Relaxed structures: GdCu4In

One point defect at a time was put into GdCu4In: In vacancy; Cu-on-In antisite; Gd vacancy. The perfect cell has 24 atoms. Its lattice was held, and the atoms relaxed.

GdCu4In (F-43m), spin-polarized, relaxed in PBEsol (VASP):
{"group": "F-43m", "cell": {"a": 7.158}, "sites": [["Cu", "16e", 0.1245, 0.1245, 0.3755], ["Gd", "4a", 0, 0, 0], ["In", "4d", 0.25, 0.25, 0.75]]}

GdCu4In (F-43m), spin-polarized, relaxed in BEEF-vdW (VASP):
{"group": "F-43m", "cell": {"a": 7.351}, "sites": [["Cu", "16e", 0.1246, 0.1246, 0.3754], ["Gd", "4a", 0, 0, 0], ["In", "4d", 0.25, 0.25, 0.75]]}

GdCu4In (F-43m), spin-polarized, relaxed in r2SCAN (VASP):
{"group": "F-43m", "cell": {"a": 7.21}, "sites": [["Cu", "16e", 0.1244, 0.1244, 0.3756], ["Gd", "4a", 0, 0, 0], ["In", "4d", 0.25, 0.25, 0.75]]}

A neutral In vacancy in GdCu4In (F-43m), 24-atom cell, spin-polarized, relaxed in PBEsol (VASP):
{"group": "P-43m", "cell": {"a": 7.158}, "sites": [["Cu", "4e", 0.1234, 0.1234, 0.1234], ["Cu", "12i", 0.119, 0.3688, 0.3688], ["Gd", "4e", 0.2742, 0.2742, 0.7258], ["In", "3d", 0, 0, 0.5]]}

A neutral In vacancy in GdCu4In (F-43m), 24-atom cell, spin-polarized, relaxed in BEEF-vdW (VASP):
{"group": "P-43m", "cell": {"a": 7.351}, "sites": [["Cu", "4e", 0.1234, 0.1234, 0.1234], ["Cu", "12i", 0.1208, 0.3697, 0.3697], ["Gd", "4e", 0.2709, 0.2709, 0.7291], ["In", "3d", 0, 0, 0.5]]}

A neutral In vacancy in GdCu4In (F-43m), 24-atom cell, spin-polarized, relaxed in r2SCAN (VASP):
{"group": "P-43m", "cell": {"a": 7.21}, "sites": [["Cu", "4e", 0.1231, 0.1231, 0.1231], ["Cu", "12i", 0.1186, 0.3684, 0.3684], ["Gd", "4e", 0.2752, 0.2752, 0.7248], ["In", "3d", 0, 0, 0.5]]}

A neutral Cu-on-In antisite in GdCu4In (F-43m), 24-atom cell, spin-polarized, relaxed in PBEsol (VASP):
{"group": "P-43m", "cell": {"a": 7.158}, "sites": [["Cu", "1b", 0.5, 0.5, 0.5], ["Cu", "4e", 0.1252, 0.1252, 0.1252], ["Cu", "12i", 0.1268, 0.3742, 0.3742], ["Gd", "4e", 0.2611, 0.2611, 0.7389], ["In", "3d", 0, 0, 0.5]]}

A neutral Cu-on-In antisite in GdCu4In (F-43m), 24-atom cell, spin-polarized, relaxed in BEEF-vdW (VASP):
{"group": "P-43m", "cell": {"a": 7.351}, "sites": [["Cu", "1b", 0.5, 0.5, 0.5], ["Cu", "4e", 0.125, 0.125, 0.125], ["Cu", "12i", 0.1268, 0.3742, 0.3742], ["Gd", "4e", 0.2609, 0.2609, 0.7391], ["In", "3d", 0, 0, 0.5]]}

A neutral Cu-on-In antisite in GdCu4In (F-43m), 24-atom cell, spin-polarized, relaxed in r2SCAN (VASP):
{"group": "P-43m", "cell": {"a": 7.21}, "sites": [["Cu", "1b", 0.5, 0.5, 0.5], ["Cu", "4e", 0.1249, 0.1249, 0.1249], ["Cu", "12i", 0.1265, 0.3736, 0.3736], ["Gd", "4e", 0.2622, 0.2622, 0.7378], ["In", "3d", 0, 0, 0.5]]}

A neutral Gd vacancy in GdCu4In (F-43m), 24-atom cell, spin-polarized, relaxed in PBEsol (VASP):
{"group": "P-43m", "cell": {"a": 7.158}, "sites": [["Cu", "4e", 0.3767, 0.3767, 0.3767], ["Cu", "12i", 0.1251, 0.1251, 0.3757], ["Gd", "3c", 0, 0.5, 0.5], ["In", "4e", 0.2234, 0.2234, 0.7766]]}

A neutral Gd vacancy in GdCu4In (F-43m), 24-atom cell, spin-polarized, relaxed in BEEF-vdW (VASP):
{"group": "P-43m", "cell": {"a": 7.351}, "sites": [["Cu", "4e", 0.3766, 0.3766, 0.3766], ["Cu", "12i", 0.1253, 0.1253, 0.3758], ["Gd", "3c", 0, 0.5, 0.5], ["In", "4e", 0.2252, 0.2252, 0.7748]]}

A neutral Gd vacancy in GdCu4In (F-43m), 24-atom cell, spin-polarized, relaxed in r2SCAN (VASP):
{"group": "P-43m", "cell": {"a": 7.21}, "sites": [["Cu", "4e", 0.3772, 0.3772, 0.3772], ["Cu", "12i", 0.1249, 0.1249, 0.3752], ["Gd", "3c", 0, 0.5, 0.5], ["In", "4e", 0.2221, 0.2221, 0.7779]]}
